Relaxed structures: TaNbMnB4

In TaNbMnB4, one Ta atom in 5 was replaced by Ti, Zr or Sn. All runs used one cell of 35 atoms, in which the atoms and the lattice relaxed.

TaNbMnB4 (Imm2), spin-polarized, relaxed in r2SCAN:
{"group": "Imm2", "cell": {"a": 3.063, "b": 3.236, "c": 13.722}, "sites": [["B", "2a", 0, 0, 0.1711], ["B", "2a", 0, 0, 0.4433], ["B", "2b", 0, 0.5, 0.7388], ["B", "2b", 0, 0.5, 0.8734], ["Mn", "2a", 0, 0, 0.6278], ["Nb", "2b", 0, 0.5, 0.3072], ["Ta", "2a", 0, 0, 0.9991]]}

Ti substituting for Ta in TaNbMnB4 (Imm2), 1 in 5, spin-polarized, relaxed in PBEsol:
35
Lattice="6.1007 -3.1967 0 3.0505 6.3937 0 4.5756 1.5985 6.7747" pbc="T T T"
Ta 3.053 0 0
Ta 6.102 0.002 0
Ta 3.049 3.195 0
Ta 6.098 3.197 0
Mn 7.623 -1.604 1.734
Mn 4.576 1.599 1.746
Mn 7.629 1.604 1.734
Mn 4.57 4.801 1.732
Mn 7.632 4.79 1.732
B 3.051 -0.002 2.306
B 6.101 -0.001 2.305
B 3.05 3.198 2.305
B 6.1 3.199 2.306
B 9.151 3.197 2.29
B 4.575 -0.002 3.227
B 7.626 0 3.221
B 4.576 3.199 3.227
B 7.629 3.197 3.216
B 10.673 3.197 3.216
Nb 9.151 1.598 4.15
Nb 9.151 4.796 4.15
Nb 9.153 -1.598 4.158
Nb 6.099 1.599 4.158
Nb 6.101 4.795 4.153
B 7.626 0 5.06
B 4.575 3.183 5.075
B 7.623 3.198 5.056
B 10.679 3.196 5.056
B 7.626 6.408 5.075
B 9.159 -0.012 6.026
B 6.092 3.185 6.026
B 9.151 3.197 6.014
B 12.21 3.209 6.026
B 9.143 6.406 6.026
Ti 4.576 1.599 6.766

Ti substituting for Ta in TaNbMnB4 (Imm2), 1 in 5, spin-polarized, relaxed in r2SCAN:
35
Lattice="6.1162 -3.236 0 3.0579 6.4717 0 4.5871 1.6178 6.8437" pbc="T T T"
Mn 7.64 -1.624 1.739
Mn 4.587 1.618 1.748
Mn 7.651 1.623 1.739
Mn 7.653 4.848 1.737
Mn 4.579 4.86 1.737
B 3.058 -0.002 2.341
B 6.116 -0.001 2.341
B 3.058 3.237 2.341
B 6.117 3.237 2.341
B 9.174 3.236 2.338
B 4.587 -0.002 3.273
B 7.645 0 3.268
B 4.588 3.238 3.273
B 7.647 3.236 3.265
B 10.701 3.236 3.265
Nb 9.177 -1.617 4.21
Nb 6.113 1.617 4.21
Nb 9.174 1.618 4.204
Nb 6.116 4.854 4.204
Nb 9.174 4.853 4.204
B 7.645 0 5.114
B 4.587 3.223 5.128
B 7.642 3.236 5.11
B 10.706 3.236 5.11
B 7.645 6.485 5.128
B 9.181 -0.011 6.073
B 6.108 3.225 6.072
B 9.174 3.236 6.064
B 12.24 3.246 6.072
B 9.167 6.482 6.073
Ti 4.587 1.618 6.821
Ta 7.647 1.618 6.83
Ta 10.704 1.62 6.829
Ta 7.644 4.851 6.829
Ta 10.701 4.853 6.83

Zr substituting for Ta in TaNbMnB4 (Imm2), 1 in 5, spin-polarized, relaxed in PBEsol:
35
Lattice="6.117 -3.2093 0 3.0584 6.4185 0 4.5877 1.6046 6.8432" pbc="T T T"
Zr 9.175 3.209 0.037
Mn 7.662 -1.593 1.786
Mn 4.588 1.605 1.769
Mn 7.63 1.593 1.786
Mn 4.6 4.803 1.783
Mn 7.634 4.825 1.783
B 3.058 0.001 2.327
B 6.116 -0.005 2.328
B 3.059 3.214 2.328
B 6.117 3.208 2.327
B 9.175 3.209 2.399
B 4.589 0 3.258
B 7.646 0 3.259
B 4.587 3.21 3.258
B 7.641 3.21 3.261
B 10.709 3.208 3.261
Nb 9.177 -1.605 4.197
Nb 6.115 1.605 4.197
Nb 9.173 1.607 4.194
Nb 6.117 4.814 4.188
Nb 9.178 4.811 4.194
B 7.646 0 5.101
B 4.587 3.224 5.1
B 7.647 3.212 5.105
B 10.704 3.206 5.105
B 7.646 6.404 5.1
B 9.163 0.017 6.041
B 6.127 3.229 6.04
B 12.224 3.189 6.04
B 9.187 6.402 6.041
B 9.175 3.209 6.059
Ta 7.656 1.607 6.838
Ta 10.701 1.612 6.841
Ta 7.65 4.807 6.841
Ta 10.695 4.811 6.838

Zr substituting for Ta in TaNbMnB4 (Imm2), 1 in 5, spin-polarized, relaxed in r2SCAN:
35
Lattice="6.134 -3.2506 0 3.0668 6.5007 0 4.6004 1.625 6.9097" pbc="T T T"
Zr 9.201 3.25 0.021
Mn 7.683 -1.613 1.788
Mn 4.6 1.625 1.768
Mn 7.652 1.613 1.788
Mn 4.611 4.863 1.785
Mn 7.657 4.887 1.785
B 3.066 0.001 2.365
B 6.134 -0.004 2.367
B 6.135 3.249 2.365
B 3.067 3.254 2.367
B 9.201 3.25 2.438
B 4.601 -0.002 3.303
B 7.667 0 3.304
B 10.737 3.248 3.308
B 4.599 3.252 3.303
B 7.664 3.252 3.308
Nb 9.203 -1.625 4.246
Nb 6.132 1.624 4.246
Nb 9.198 1.63 4.247
Nb 6.134 4.875 4.238
Nb 9.204 4.87 4.247
B 4.6 3.265 5.15
B 7.667 6.485 5.15
B 7.667 0 5.152
B 10.734 3.248 5.158
B 7.668 3.252 5.158
B 9.188 0.017 6.089
B 12.257 3.229 6.088
B 6.145 3.272 6.088
B 9.201 3.25 6.11
B 9.214 6.483 6.089
Ta 7.676 1.628 6.89
Ta 10.73 1.631 6.892
Ta 7.672 4.869 6.892
Ta 10.725 4.872 6.89

Sn substituting for Ta in TaNbMnB4 (Imm2), 1 in 5, spin-polarized, relaxed in PBEsol:
35
Lattice="6.0958 -3.2166 0 3.0475 6.4325 0 4.5716 1.6079 6.847" pbc="T T T"
Sn 9.143 3.216 0.223
Mn 7.64 -1.596 1.8
Mn 4.572 1.608 1.78
Mn 7.599 1.596 1.8
Mn 4.567 4.813 1.772
Mn 7.624 4.836 1.772
B 3.051 -0.004 2.315
B 6.098 0.001 2.317
B 3.045 3.215 2.317
B 6.092 3.22 2.315
B 9.143 3.216 2.487
B 4.574 -0.004 3.247
B 4.569 3.219 3.247
B 7.62 0 3.257
B 7.603 3.218 3.265
B 10.683 3.214 3.265
Nb 9.152 -1.609 4.203
Nb 6.087 1.608 4.203
Nb 9.138 1.606 4.189
Nb 6.095 4.824 4.17
Nb 9.148 4.826 4.189
B 7.62 0 5.104
B 4.567 3.246 5.092
B 7.615 3.215 5.098
B 10.671 3.216 5.098
B 7.623 6.402 5.092
B 9.135 0.042 6.031
B 12.193 3.174 6.012
B 6.093 3.258 6.012
B 9.152 6.39 6.031
B 9.143 3.216 6.053
Ta 7.623 1.617 6.83
Ta 10.664 1.639 6.836
Ta 7.622 4.793 6.836
Ta 10.664 4.815 6.83

Sn substituting for Ta in TaNbMnB4 (Imm2), 1 in 5, spin-polarized, relaxed in r2SCAN:
35
Lattice="6.1101 -3.2586 0 3.0538 6.5148 0 4.582 1.6281 6.9087" pbc="T T T"
Sn 9.164 3.256 0.211
Mn 7.652 -1.612 1.799
Mn 4.582 1.628 1.767
Mn 7.622 1.609 1.799
Mn 4.582 4.865 1.774
Mn 7.636 4.906 1.774
B 3.054 0 2.349
B 6.11 3.256 2.349
B 6.111 0.002 2.355
B 3.053 3.254 2.355
B 9.164 3.256 2.523
B 4.582 -0.005 3.288
B 7.637 -0.001 3.297
B 4.582 3.261 3.288
B 7.623 3.258 3.309
B 10.705 3.254 3.309
Nb 9.179 -1.626 4.249
Nb 6.095 1.623 4.249
Nb 9.159 1.63 4.241
Nb 6.109 4.886 4.217
Nb 9.169 4.883 4.241
B 4.579 3.286 5.139
B 7.632 3.253 5.149
B 10.696 3.259 5.149
B 7.639 6.485 5.139
B 7.637 -0.001 5.152
B 9.156 0.043 6.072
B 12.22 3.213 6.058
B 6.108 3.299 6.058
B 9.164 3.256 6.107
B 9.172 6.469 6.072
Ta 7.63 1.634 6.88
Ta 10.689 1.655 6.884
Ta 7.639 4.857 6.884
Ta 10.698 4.878 6.88
